Relaxed structures: WN

A uniaxial stress strained WN along [1-100]. Positive strain is tensile. The atoms and the rest of the lattice relaxed, so that the only stress is the imposed one.

WN (P-6m2), -1.6% uniaxial strain along [1-100], relaxed in PBE (VASP):
{"group": "Amm2", "cell": {"a": 2.924, "b": 2.878, "c": 4.894}, "sites": [["N", "2a", 0, 0, 0.6661], ["W", "2b", 0.5, 0, 0.0006]]}

WN (P-6m2), -1.6% uniaxial strain along [1-100], relaxed in LDA (SIESTA):
{"group": "Amm2", "cell": {"a": 2.874, "b": 2.842, "c": 4.832}, "sites": [["N", "2a", 0, 0, 0.6661], ["W", "2b", 0.5, 0, 0.0006]]}

WN (P-6m2), -0.8% uniaxial strain along [1-100], relaxed in PBE (VASP):
{"group": "Amm2", "cell": {"a": 2.915, "b": 2.875, "c": 4.934}, "sites": [["N", "2a", 0, 0, 0.6664], ["W", "2b", 0.5, 0, 0.0002]]}

WN (P-6m2), -0.8% uniaxial strain along [1-100], relaxed in LDA (SIESTA):
{"group": "Amm2", "cell": {"a": 2.866, "b": 2.838, "c": 4.871}, "sites": [["N", "2a", 0, 0, 0.6664], ["W", "2b", 0.5, 0, 0.0003]]}

WN (P-6m2), +0.8% uniaxial strain along [1-100], relaxed in PBE (VASP):
{"group": "Amm2", "cell": {"a": 2.899, "b": 2.868, "c": 5.013}, "sites": [["N", "2a", 0, 0, 0.3331], ["W", "2b", 0.5, 0, 0.0002]]}

WN (P-6m2), +0.8% uniaxial strain along [1-100], relaxed in LDA (SIESTA):
{"group": "Amm2", "cell": {"a": 2.851, "b": 2.832, "c": 4.95}, "sites": [["N", "2a", 0, 0, 0.3331], ["W", "2b", 0.5, 0, 0.0003]]}

WN (P-6m2), +1.6% uniaxial strain along [1-100], relaxed in PBE (VASP):
{"group": "Amm2", "cell": {"a": 2.891, "b": 2.865, "c": 5.053}, "sites": [["N", "2a", 0, 0, 0.3329], ["W", "2b", 0.5, 0, 0.0004]]}

WN (P-6m2), +1.6% uniaxial strain along [1-100], relaxed in r2SCAN (VASP):
{"group": "Amm2", "cell": {"a": 2.878, "b": 2.854, "c": 5.033}, "sites": [["N", "2a", 0, 0, 0.3329], ["W", "2b", 0.5, 0, 0.0004]]}

WN (P-6m2), +1.6% uniaxial strain along [1-100], relaxed in LDA (SIESTA):
{"group": "Amm2", "cell": {"a": 2.844, "b": 2.828, "c": 4.989}, "sites": [["N", "2a", 0, 0, 0.3329], ["W", "2b", 0.5, 0, 0.0005]]}

WN (P-6m2), +1.6% uniaxial strain along [1-100], other dimensions held, relaxed in PBE (VASP):
{"group": "Amm2", "cell": {"a": 2.906, "b": 2.872, "c": 5.053}, "sites": [["N", "2a", 0, 0, 0.333], ["W", "2b", 0.5, 0, 0.0003]]}

WN (P-6m2), +1.6% uniaxial strain along [1-100], other dimensions held, relaxed in LDA (SIESTA):
{"group": "Amm2", "cell": {"a": 2.858, "b": 2.835, "c": 4.989}, "sites": [["N", "2a", 0, 0, 0.333], ["W", "2b", 0.5, 0, 0.0004]]}
